Relaxed structures: AgGaS2

Superlattices of AgGaS2 and AgAlS2 were built with (001) interfaces. Each has n planes of Ga and then n of Al, and n was varied. Each stands free: its atoms and lattice relaxed, so the two kinds of layer share one in-plane lattice. The two pure crystals are given unstrained, in the same structure.

Ag2AlGaS4 (I-4), 1 + 1 superlattice, relaxed in HSE06 (VASP) (doubtful: two programs disagree under PBEsol):
{"group": "I-4", "cell": {"a": 5.752, "c": 10.404}, "sites": [["Ag", "2a", 0, 0, 0], ["Ag", "2d", 0, 0.5, 0.75], ["Al", "2c", 0, 0.5, 0.25], ["Ga", "2b", 0, 0, 0.5], ["S", "8g", 0.2063, 0.7483, 0.3737]]}

Ag2AlGaS4 (I-4), 1 + 1 superlattice, relaxed in PBEsol (GPAW) (doubtful: two programs disagree under PBEsol):
{"group": "I-4", "cell": {"a": 5.651, "c": 10.507}, "sites": [["Ag", "2a", 0, 0, 0], ["Ag", "2d", 0, 0.5, 0.75], ["Al", "2c", 0, 0.5, 0.25], ["Ga", "2b", 0, 0, 0.5], ["S", "8g", 0.2171, 0.7474, 0.3734]]}

Ag2AlGaS4 (I-4), 1 + 1 superlattice, relaxed in r2SCAN (VASP) (doubtful: two programs disagree under PBEsol):
{"group": "I-4", "cell": {"a": 5.738, "c": 10.361}, "sites": [["Ag", "2a", 0, 0, 0], ["Ag", "2d", 0, 0.5, 0.75], ["Al", "2c", 0, 0.5, 0.25], ["Ga", "2b", 0, 0, 0.5], ["S", "8g", 0.208, 0.7483, 0.3737]]}

Ag2AlGaS4 (P2221), 2 + 2 superlattice, relaxed in PBEsol (GPAW) (doubtful: two programs disagree under PBEsol):
{"group": "P222_1", "cell": {"a": 5.65, "b": 10.509, "c": 5.653}, "sites": [["Ag", "2c", 0, 0.1285, 0.25], ["Ag", "2d", 0.5, 0.3784, 0.25], ["Al", "2c", 0, 0.3753, 0.75], ["Ga", "2d", 0.5, 0.1252, 0.75], ["S", "2a", 0.2772, 0, 0.5], ["S", "2b", 0.2114, 0.5, 0.5], ["S", "4e", 0.2493, 0.2531, 0.9671]]}

Ag2AlGaS4 (P2221), 2 + 2 superlattice, relaxed in r2SCAN (VASP) (doubtful: two programs disagree under PBEsol):
{"group": "P222_1", "cell": {"a": 5.736, "b": 10.366, "c": 5.737}, "sites": [["Ag", "2c", 0, 0.1278, 0.25], ["Ag", "2d", 0.5, 0.3777, 0.25], ["Al", "2c", 0, 0.3751, 0.75], ["Ga", "2d", 0.5, 0.125, 0.75], ["S", "2a", 0.2876, 0, 0.5], ["S", "2b", 0.2035, 0.5, 0.5], ["S", "4e", 0.2496, 0.2523, 0.958]]}
